Orthorhombic LaZn2Pt3 from first principles

This crystal was built from LaZn5 (P6/mmm) by replacing 60% of the Zn by Pt in an ordered pattern.

Method
We optimised the atoms and lattice with plane-wave PBEsol in VASP, keeping the symmetry. For comparison we relaxed it with the machine-learned potential SevenNet-l3i5.

Computing times, on virtual CPUs of a shared server
Method | k-points | One run
PBEsol (VASP) | 9×9×10 | 3.1 min on 4 CPUs
r2SCAN (VASP) | 9×9×10 | 5.3 min on 12 CPUs
SevenNet-l3i5 | n/a | under 1 s on 1 CPU
One run is the wall time to compute the 6-atom cell from scratch, at fixed geometry with those k-points, plus any analysis of its bands, orbitals and charges, which differs between methods.

The density of states is a broadened average over interpolated bands, and can be 20% or more from the value at the Fermi level itself.

Properties
Formation energy (eV/atom): PBEsol gives −0.773, SevenNet-l3i5 gives −0.815
Volume per atom (Å³): PBEsol gives 17.72, SevenNet-l3i5 gives 18.66
Bulk modulus (GPa): SevenNet-l3i5 gives 140
Density of states within 0.4 eV of E_F (states/eV per atom): PBEsol gives 0.44

It has no band gap in PBEsol.

Stability
At 0 K, SevenNet-l3i5 finds no imaginary vibration in a supercell of 48 atoms. Its PBEsol energy of mixing from LaZn5 and LaPt5 in the P6/mmm structure is −208 meV/atom.

Structure
data_LaZn2Pt3
_symmetry_space_group_name_H-M 'Cmmm'
_symmetry_Int_Tables_number 65
_cell_length_a 5.248
_cell_length_b 9.373
_cell_length_c 4.323
_cell_angle_alpha 90
_cell_angle_beta 90
_cell_angle_gamma 90
loop_
_atom_site_label
_atom_site_fract_x
_atom_site_fract_y
_atom_site_fract_z
Zn1 0.25 0.25 0.5
Pt1 0 0.3208 0
Pt2 0 0.5 0.5
La1 0 0 0